Crystal record: Ag2AcLaSe4 (P2/m)

Ag2AcLaSe4 was built from K2AcLaS4 (P2/m) by replacing S by Se, then replacing K by Ag.

Structure relaxed by r2SCAN in our DFT code. Relaxed separately: the hybrid HSE06 (our DFT code) and PBEsol (our DFT code).

Computing times, on virtual CPUs of a shared AMD EPYC server
Method | k-points | One run
r2SCAN (our DFT code) | 3×6×3 | 58 s on 1 CPU
PBEsol (our DFT code) | 3×6×3 | 50 s on 1 CPU
r2SCAN+SOC (our DFT code) | 3×6×3 | 71 s on 2 CPUs
DSH (VASP) | 2×3×2 | not given
HSE06 (our DFT code) | 3×5×3 | 53 s on 4 CPUs
One run is the wall time to compute the 8-atom cell from scratch, at fixed geometry with those k-points, plus any analysis of its bands, orbitals and charges, which differs between methods. One run of DSH (VASP) leaves out the run for its permittivity. Semilocal runs correct the energies, forces and stresses of HSE06 (our DFT code) for a coarse k-mesh, and a single run's time leaves them out.

The cell's proportions changed by 26% as it relaxed. A machine-learned potential finds that this structure, once disturbed, distorts and gains at least 54 meV per atom. Spin-orbit coupling is left out of the properties listed below, though the crystal holds Ac. The HSE06 k-mesh is coarse, which can put its gap about 0.05 eV off.

The crystal is monoclinic (P2/m). Its primitive cell in JSON:
{"lattice_angstrom": [[7.7367, 0.0, -0.0055], [0.0, 4.4622, 0.0], [-2.5789, 0.0, 6.2486]], "species": ["Se", "Se", "Se", "Se", "Ag", "Ag", "La", "Ac"], "fractional": [[0.2485, 0.0, 0.7623], [0.7515, 0.0, 0.2377], [0.2388, 0.5, 0.2361], [0.7612, 0.5, 0.7639], [0.0, 0.0, 0.0], [0.5, 0.5, 0.0], [0.0, 0.5, 0.5], [0.5, 0.0, 0.5]]}

La has 6 Se at 3.02 to 3.04 Å; Ac has 6 Se at 3.08 to 3.09 Å; Ag has 6 Se at 2.94 to 3.02 Å.

Property | r2SCAN | HSE06 | PBEsol
Band gap (eV) | 2.09 | 2.52 | 1.38
Formation energy (eV/atom) | −1.447 | −1.438 | −1.198
Volume per atom (Å³) | 26.96 | 27.05 | 25.32
Bulk modulus (GPa) | n/a | 49 | 59
Harmonic-mean electron mass (m_e) | 0.215 | 0.190 | 0.178
Harmonic-mean hole mass (m_e) | n/a | n/a | 0.39

In r2SCAN the gap is indirect; the valence edge is mainly Se p; the conduction edge is mainly Ag s and Se s.

At 0 K, r2SCAN finds a vibration that is very soft or unstable.